Computed properties of K4I3Cl (Pm-3m)

K4I3Cl was derived from LiCl (Fm-3m) by replacing 75% of the Cl by I in an ordered pattern, then replacing Li by K.

We optimised the atoms and lattice with plane-wave PBE in GPAW, keeping the symmetry. We then ran LAK (VASP) on the result. For comparison we relaxed it with the machine-learned potential PET-MAD-S 1.6+D3(BJ).

Computing times, on virtual CPUs of a shared server
Method | k-points | One run
PBE (GPAW) | 4×4×4 | 1.9 min on 2 CPUs
LAK (VASP) | 4×4×4 | not given
PET-MAD-S 1.6+D3(BJ) | n/a | under 1 s on 1 CPU
One run is the wall time to compute the 8-atom cell from scratch, at fixed geometry with those k-points, plus any analysis of its bands, orbitals and charges, which differs between methods.

Spin-orbit coupling is left out of the properties listed below, though the crystal holds I. The formation energy's elemental references include the I2 molecule.

The crystal is cubic (Pm-3m). Its primitive cell in fractional coordinates:
a, b, c = 7.01, 7.01, 7.01 Å; α, β, γ = 90°, 90°, 90°
K 0 0 0
K 0 0.5 0.5
K 0.5 0 0.5
K 0.5 0.5 0
I 0.5 0.5 0.5
I 0.5 0 0
I 0 0.5 0
Cl 0 0 0.5

Property | PBE | PET-MAD-S 1.6+D3(BJ) | LAK
Band gap (eV) | 4.06 | n/a | 4.48
Formation energy (eV/atom) | −1.678 | −1.990 | n/a
Volume per atom (Å³) | 43.05 | 40.13 | n/a
Bulk modulus (GPa) | 12 | 14 | n/a
Harmonic-mean electron mass (m_e) | 0.369 | n/a | n/a
Harmonic-mean hole mass (m_e) | 1.18 | n/a | n/a
Shear modulus (GPa) | 6 | 8 | n/a
Debye temperature from elasticity (K) | 143 | 161 | n/a
Highest TO phonon at Γ (cm⁻¹) | 116 | 138 | n/a

In PBE the gap is direct; the valence edge is mainly I p; the conduction edge is mainly I s and K s.

At 0 K, PBE finds it unstable, with imaginary vibration at the zone centre (down to 32i cm⁻¹).